Relaxed structures: BSb

Shear strain was applied to BSb between [110] and [001]. The strain is the decrease of the right angle between them, in hundredths of a radian. Only the atoms relaxed in the strained cells.

BSb (P42/mnm), relaxed in PBEsol (GPAW):
{"group": "P4_2/mnm", "cell": {"a": 6.371, "c": 3.68}, "sites": [["B", "4f", 0.1773, 0.1773, 0], ["Sb", "4g", 0.1816, 0.8184, 0]]}

BSb (P42/mnm), relaxed in PBEsol+D3(BJ) (VASP):
{"group": "P4_2/mnm", "cell": {"a": 6.339, "c": 3.669}, "sites": [["B", "4f", 0.1774, 0.1774, 0], ["Sb", "4g", 0.1818, 0.8182, 0]]}

BSb (P42/mnm), +1.2% shear strain between [110] and [001], relaxed in HSE06 (VASP):
{"group": "C2/m", "cell": {"a": 9.041, "b": 9.041, "c": 3.69, "beta": 90.69}, "sites": [["B", "4h", 0, 0.3227, 0.5], ["B", "4i", 0.1773, 0, 0.9984], ["Sb", "4g", 0, 0.1813, 0], ["Sb", "4i", 0.1813, 0.5, 0.4994]]}

BSb (P42/mnm), +1.2% shear strain between [110] and [001], relaxed in PBEsol (GPAW):
{"group": "C2/m", "cell": {"a": 9.01, "b": 9.01, "c": 3.68, "beta": 90.69}, "sites": [["B", "4h", 0, 0.3227, 0.5], ["B", "4i", 0.1772, 0, 0.9984], ["Sb", "4g", 0, 0.1816, 0], ["Sb", "4i", 0.1816, 0.5, 0.4992]]}

BSb (P42/mnm), +1.2% shear strain between [110] and [001], relaxed in r2SCAN (VASP):
{"group": "C2/m", "cell": {"a": 9.088, "b": 9.087, "c": 3.71, "beta": 90.69}, "sites": [["B", "4h", 0, 0.3227, 0.5], ["B", "4i", 0.1773, 0, 0.9984], ["Sb", "4g", 0, 0.1814, 0], ["Sb", "4i", 0.1814, 0.5, 0.4994]]}

BSb (P42/mnm), +1.2% shear strain between [110] and [001], relaxed in PBEsol+D3(BJ) (VASP):
{"group": "C2/m", "cell": {"a": 8.964, "b": 8.964, "c": 3.67, "beta": 90.69}, "sites": [["B", "4h", 0, 0.3226, 0.5], ["B", "4i", 0.1774, 0, 0.9981], ["Sb", "4g", 0, 0.1819, 0], ["Sb", "4i", 0.1819, 0.5, 0.4993]]}

BSb (P42/mnm), +2.4% shear strain between [110] and [001], relaxed in HSE06 (VASP):
{"group": "C2/m", "cell": {"a": 9.041, "b": 9.041, "c": 3.691, "beta": 91.38}, "sites": [["B", "4h", 0, 0.3227, 0.5], ["B", "4i", 0.1773, 0, 0.9967], ["Sb", "4g", 0, 0.1813, 0], ["Sb", "4i", 0.1812, 0.5, 0.4988]]}

BSb (P42/mnm), +2.4% shear strain between [110] and [001], relaxed in PBEsol (GPAW):
{"group": "C2/m", "cell": {"a": 9.011, "b": 9.01, "c": 3.68, "beta": 91.38}, "sites": [["B", "4h", 0, 0.3227, 0.5], ["B", "4i", 0.1772, 0, 0.9967], ["Sb", "4g", 0, 0.1816, 0], ["Sb", "4i", 0.1816, 0.5, 0.4985]]}

BSb (P42/mnm), +2.4% shear strain between [110] and [001], relaxed in r2SCAN (VASP):
{"group": "C2/m", "cell": {"a": 9.088, "b": 9.087, "c": 3.71, "beta": 91.38}, "sites": [["B", "4h", 0, 0.3227, 0.5], ["B", "4i", 0.1773, 0, 0.9969], ["Sb", "4g", 0, 0.1814, 0], ["Sb", "4i", 0.1814, 0.5, 0.4987]]}

BSb (P42/mnm), +2.4% shear strain between [110] and [001], relaxed in PBEsol+D3(BJ) (VASP):
{"group": "C2/m", "cell": {"a": 8.964, "b": 8.964, "c": 3.671, "beta": 91.38}, "sites": [["B", "4h", 0, 0.3226, 0.5], ["B", "4i", 0.1774, 0, 0.9963], ["Sb", "4g", 0, 0.1819, 0], ["Sb", "4i", 0.1818, 0.5, 0.4986]]}

BSb (P42/mnm), +3.6% shear strain between [110] and [001], relaxed in HSE06 (VASP):
{"group": "C2/m", "cell": {"a": 9.042, "b": 9.041, "c": 3.691, "beta": 92.06}, "sites": [["B", "4h", 0, 0.3227, 0.5], ["B", "4i", 0.1772, 0, 0.9951], ["Sb", "4g", 0, 0.1812, 0], ["Sb", "4i", 0.1812, 0.5, 0.4981]]}

BSb (P42/mnm), +3.6% shear strain between [110] and [001], relaxed in PBEsol (GPAW):
{"group": "C2/m", "cell": {"a": 9.012, "b": 9.01, "c": 3.681, "beta": 92.06}, "sites": [["B", "4h", 0, 0.3227, 0.5], ["B", "4i", 0.1772, 0, 0.995], ["Sb", "4g", 0, 0.1816, 0], ["Sb", "4i", 0.1815, 0.5, 0.4978]]}

BSb (P42/mnm), +3.6% shear strain between [110] and [001], relaxed in r2SCAN (VASP):
{"group": "C2/m", "cell": {"a": 9.089, "b": 9.087, "c": 3.71, "beta": 92.06}, "sites": [["B", "4h", 0, 0.3227, 0.5], ["B", "4i", 0.1772, 0, 0.9954], ["Sb", "4g", 0, 0.1814, 0], ["Sb", "4i", 0.1813, 0.5, 0.498]]}

BSb (P42/mnm), +3.6% shear strain between [110] and [001], relaxed in PBEsol+D3(BJ) (VASP):
{"group": "C2/m", "cell": {"a": 8.965, "b": 8.964, "c": 3.671, "beta": 92.06}, "sites": [["B", "4h", 0, 0.3226, 0.5], ["B", "4i", 0.1773, 0, 0.9944], ["Sb", "4g", 0, 0.1818, 0], ["Sb", "4i", 0.1818, 0.5, 0.498]]}
